Computed properties of Os3As2 (P-3m1)

Os3As2 was derived from Ru3P2 (P-3m1) by replacing P by As, then replacing Ru by Os.

Structure relaxed by PBEsol in our DFT code. Relaxed separately: the hybrid HSE06 (our DFT code) and the machine-learned potential SevenNet-0.

Computing times, on virtual CPUs of a shared AMD EPYC server
Method | k-points | One run
PBEsol (our DFT code) | 10×10×7 | 31 s on 1 CPU
rMS-RPBEl (VASP) | 10×10×7 | not given
r2SCAN (VASP) | 10×10×7 | not given
HSE06 (our DFT code) | 8×8×6 | 35 s on 4 CPUs
RPA@r2SCAN (VASP) | n/a | not given
SevenNet-0 | n/a | under 1 s on 1 CPU
One run is the wall time to compute the 5-atom cell from scratch, at fixed geometry with those k-points, plus any analysis of its bands, orbitals and charges, which differs between methods. The RPA's time for a cell covers about twenty starts of its program, on the primitive cell and several k-meshes, which count as one run.

HSE06 tends to make a metal's bands too wide and its moments too large, so a GGA is often nearer to measurement. The density of states is a broadened average over interpolated bands, and can be 20% or more from the value at the Fermi level itself.

The crystal is trigonal (P-3m1). Its primitive cell in extended XYZ format, in Å:
5
Lattice="4.0236 0 0 -2.0118 3.4846 0 0 0 5.4459" pbc="T T T"
As 0 2.323 4.267
As 2.012 1.162 1.179
Os 0 0 0
Os 0 2.323 1.813
Os 2.012 1.162 3.632

Property | Method and value
Formation energy (eV/atom) | PBEsol gives 0.481, HSE06 gives 0.393, SevenNet-0 gives 0.334
Volume per atom (Å³) | PBEsol gives 15.27, HSE06 gives 15.29, SevenNet-0 gives 16.04
Bulk modulus (GPa) | PBEsol gives 245, HSE06 gives 252
Density of states at E_F (states/eV per atom) | PBEsol gives 0.71, HSE06 gives 0.46
Shear modulus (GPa) | PBEsol gives 75, HSE06 gives 77
Debye temperature from elasticity (K) | PBEsol gives 295, HSE06 gives 299
Highest phonon at Γ (cm⁻¹) | PBEsol gives 274, HSE06 gives 289, SevenNet-0 gives 204

It has no band gap in PBEsol, and the states at the Fermi level are mainly Os d. It has none in HSE06 either. Local-orbital optB88-vdW in the program CP2K disagrees on the formation energy, giving 0.688 eV/atom.

At 0 K, PBEsol finds no imaginary vibration at the zone centre, though SevenNet-0 finds it unstable, with imaginary vibration at the zone centre (down to 46i cm⁻¹). In PBEsol it is unstable against its elements. The RPA's numerical error is about 5 meV per atom in a crystal with a clear gap and 15 in one without, or at times three times that, so it doesn't resolve smaller differences. In RPA@r2SCAN (VASP), at the PBEsol geometry and so with some strain energy, this crystal's formation energy from the elements is 0.513 eV/atom.